Relaxed structures: ZrO2

Superlattices of ZrO2 and SnO2 were built with (001) interfaces. Each has n planes of Zr and then n of Sn, and n was varied. Each stands free: its atoms and lattice relaxed, so the two kinds of layer share one in-plane lattice. The two pure crystals are given unstrained, in the same structure.

ZrO2 (P42/nmc), relaxed in BEEF-vdW (VASP):
{"group": "P4_2/nmc", "origin": 2, "cell": {"a": 3.632, "c": 5.326}, "sites": [["O", "4d", 0.25, 0.25, 0.4389], ["Zr", "2a", 0.25, 0.75, 0.25]]}

ZrSnO4 (P-4m2), 1 + 1 superlattice, unstable to distortion according to a learned potential, relaxed in HSE06 (VASP):
{"group": "P-4m2", "cell": {"a": 3.569, "c": 5.351}, "sites": [["O", "2g", 0, 0.5, 0.1824], ["O", "2g", 0, 0.5, 0.682], ["Sn", "1d", 0, 0, 0.5], ["Zr", "1b", 0.5, 0.5, 0]]}

ZrSnO4 (P-4m2), 1 + 1 superlattice, unstable to distortion according to a learned potential, relaxed in PBEsol (VASP):
{"group": "P-4m2", "cell": {"a": 3.577, "c": 5.329}, "sites": [["O", "2g", 0, 0.5, 0.1854], ["O", "2g", 0, 0.5, 0.6882], ["Sn", "1d", 0, 0, 0.5], ["Zr", "1b", 0.5, 0.5, 0]]}

ZrSnO4 (P-4m2), 1 + 1 superlattice, unstable to distortion according to a learned potential, relaxed in r2SCAN (VASP):
{"group": "P-4m2", "cell": {"a": 3.582, "c": 5.357}, "sites": [["O", "2g", 0, 0.5, 0.1837], ["O", "2g", 0, 0.5, 0.6838], ["Sn", "1d", 0, 0, 0.5], ["Zr", "1b", 0.5, 0.5, 0]]}

ZrSnO4 (P-4m2), 1 + 1 superlattice, unstable to distortion according to a learned potential, relaxed in BEEF-vdW (VASP):
{"group": "P-4m2", "cell": {"a": 3.621, "c": 5.477}, "sites": [["O", "2g", 0, 0.5, 0.1766], ["O", "2g", 0, 0.5, 0.6815], ["Sn", "1d", 0, 0, 0.5], ["Zr", "1b", 0.5, 0.5, 0]]}

ZrSnO4 (Pmmn), 2 + 2 superlattice, unstable to distortion according to a learned potential, relaxed in HSE06 (VASP):
{"group": "Pmmn", "origin": 2, "cell": {"a": 3.549, "b": 3.59, "c": 10.659}, "sites": [["O", "2b", 0.25, 0.75, 0.0347], ["O", "2b", 0.25, 0.75, 0.2838], ["O", "2b", 0.25, 0.75, 0.5308], ["O", "2b", 0.25, 0.75, 0.7826], ["Sn", "2a", 0.25, 0.25, 0.1247], ["Zr", "2a", 0.25, 0.25, 0.623]]}

ZrSnO4 (Pmmn), 2 + 2 superlattice, unstable to distortion according to a learned potential, relaxed in PBEsol (VASP):
{"group": "Pmmn", "origin": 2, "cell": {"a": 3.551, "b": 3.606, "c": 10.603}, "sites": [["O", "2b", 0.25, 0.75, 0.0313], ["O", "2b", 0.25, 0.75, 0.2822], ["O", "2b", 0.25, 0.75, 0.5291], ["O", "2b", 0.25, 0.75, 0.7786], ["Sn", "2a", 0.25, 0.25, 0.1248], ["Zr", "2a", 0.25, 0.25, 0.6225]]}

ZrSnO4 (Pmmn), 2 + 2 superlattice, unstable to distortion according to a learned potential, relaxed in r2SCAN (VASP):
{"group": "Pmmn", "origin": 2, "cell": {"a": 3.561, "b": 3.605, "c": 10.67}, "sites": [["O", "2b", 0.25, 0.75, 0.0334], ["O", "2b", 0.25, 0.75, 0.2829], ["O", "2b", 0.25, 0.75, 0.5306], ["O", "2b", 0.25, 0.75, 0.7817], ["Sn", "2a", 0.25, 0.25, 0.1245], ["Zr", "2a", 0.25, 0.25, 0.6232]]}

ZrSnO4 (Pmmn), 2 + 2 superlattice, unstable to distortion according to a learned potential, relaxed in BEEF-vdW (VASP):
{"group": "Pmmn", "origin": 2, "cell": {"a": 3.592, "b": 3.653, "c": 10.907}, "sites": [["O", "2b", 0.25, 0.75, 0.0351], ["O", "2b", 0.25, 0.75, 0.2874], ["O", "2b", 0.25, 0.75, 0.5337], ["O", "2b", 0.25, 0.75, 0.7825], ["Sn", "2a", 0.25, 0.25, 0.1246], ["Zr", "2a", 0.25, 0.25, 0.6222]]}

SnO2 (P42/nmc), unstable to distortion according to a learned potential, relaxed in BEEF-vdW (VASP):
{"group": "P4_2/nmc", "origin": 2, "cell": {"a": 3.606, "c": 5.569}, "sites": [["O", "4d", 0.25, 0.25, 0.4256], ["Sn", "2a", 0.25, 0.75, 0.25]]}
